Relaxed structures: MoMn2B4

Films of MoMn2B4 with (100) faces were cut to different thicknesses. Each has the bulk's composition, and bare surfaces. The in-plane lattice was held at the bulk's, and all atoms relaxed.

MoMn2B4 (Immm), spin-polarized, relaxed in PBEsol:
{"group": "Immm", "cell": {"a": 2.992, "b": 3.046, "c": 12.753}, "sites": [["B", "4i", 0, 0, 0.4278], ["B", "4j", 0, 0.5, 0.1486], ["Mn", "4j", 0, 0.5, 0.3139], ["Mo", "2a", 0, 0, 0]]}

The (100) surface of MoMn2B4 (Immm), 4.5 Å film, spin-polarized, relaxed in PBEsol:
21
Lattice="3.0457 0 0 0 12.753 0 0 0 15.9919" pbc="T T F"
B 1.523 0.869 6.48
B 0 4.546 6.546
B 0 8.207 6.546
B 1.523 11.884 6.48
Mn 0 2.39 6.578
Mo 1.523 6.377 6.599
Mn 0 10.363 6.578
Mo 0 0 7.996
B 1.523 1.847 7.996
Mn 1.523 4.012 7.996
B 0 5.48 7.996
B 0 7.273 7.996
Mn 1.523 8.741 7.996
B 1.523 10.906 7.996
Mn 0 2.39 9.413
B 0 4.546 9.446
Mo 1.523 6.377 9.393
B 0 8.207 9.446
Mn 0 10.363 9.413
B 1.523 0.869 9.512
B 1.523 11.884 9.512

The (100) surface of MoMn2B4 (Immm), 6.0 Å film, spin-polarized, relaxed in PBEsol:
28
Lattice="3.0457 0 0 0 12.753 0 0 0 17.4879" pbc="T T F"
B 1.523 0.856 6.437
B 1.523 11.897 6.437
Mn 0 2.416 6.557
B 0 4.543 6.583
Mo 1.523 6.377 6.642
B 0 8.21 6.583
Mn 0 10.337 6.557
B 1.523 1.867 7.937
B 1.523 10.886 7.937
Mo 0 0 7.955
Mn 1.523 4.01 7.988
B 0 5.472 8.041
B 0 7.281 8.041
Mn 1.523 8.744 7.988
B 1.523 0.904 9.447
B 1.523 11.849 9.447
Mn 0 2.367 9.5
Mo 1.523 6.377 9.533
Mn 0 10.386 9.5
B 0 4.509 9.55
B 0 8.244 9.55
Mo 0 0 10.846
B 1.523 1.834 10.904
Mn 1.523 3.96 10.931
Mn 1.523 8.793 10.931
B 1.523 10.919 10.904
B 0 5.52 11.051
B 0 7.233 11.051

The (100) surface of MoMn2B4 (Immm), 7.5 Å film, spin-polarized, relaxed in PBEsol:
35
Lattice="3.0457 0 0 0 12.753 0 0 0 18.9839" pbc="T T F"
B 1.523 0.853 6.478
B 0 4.542 6.54
B 0 8.211 6.54
B 1.523 11.9 6.478
Mn 0 2.402 6.578
Mo 1.523 6.377 6.591
Mn 0 10.351 6.578
Mo 0 0 8.005
B 1.523 1.866 7.968
Mn 1.523 4.007 7.962
B 0 5.474 8.002
B 0 7.279 8.002
Mn 1.523 8.746 7.962
B 1.523 10.887 7.968
B 1.523 0.922 9.492
Mn 0 2.374 9.492
B 0 4.49 9.492
Mo 1.523 6.377 9.492
B 0 8.263 9.492
Mn 0 10.379 9.492
B 1.523 11.831 9.492
Mo 0 0 10.979
B 1.523 1.866 11.016
Mn 1.523 4.007 11.022
B 0 5.474 10.982
B 0 7.279 10.982
Mn 1.523 8.746 11.022
B 1.523 10.887 11.016
Mn 0 2.402 12.406
B 0 4.542 12.443
Mo 1.523 6.377 12.393
B 0 8.211 12.443
Mn 0 10.351 12.406
B 1.523 0.853 12.506
B 1.523 11.9 12.506
